Relaxed structures: BaGd2NiO5

In BaGd2NiO5, every Ba atom was replaced by Ca, Sr or Pb. Each began in the structure of BaGd2NiO5, and the atoms and the lattice relaxed within its symmetry.

BaGd2NiO5 (Immm), spin-polarized, relaxed in PBEsol (VASP):
{"group": "Immm", "cell": {"a": 3.745, "b": 5.761, "c": 11.349}, "sites": [["Ba", "2a", 0, 0, 0], ["Gd", "4j", 0, 0.5, 0.202], ["Ni", "2c", 0, 0, 0.5], ["O", "2d", 0, 0.5, 0], ["O", "8l", 0, 0.2408, 0.354]]}

SrGd2NiO5 (Immm), held on the lattice of BaGd2NiO5, spin-polarized, relaxed in PBEsol (VASP):
{"group": "Immm", "cell": {"a": 3.745, "b": 5.761, "c": 11.349}, "sites": [["Gd", "4j", 0, 0.5, 0.2014], ["Ni", "2c", 0, 0, 0.5], ["O", "2d", 0, 0.5, 0], ["O", "8l", 0, 0.2447, 0.3563], ["Sr", "2a", 0, 0, 0]]}
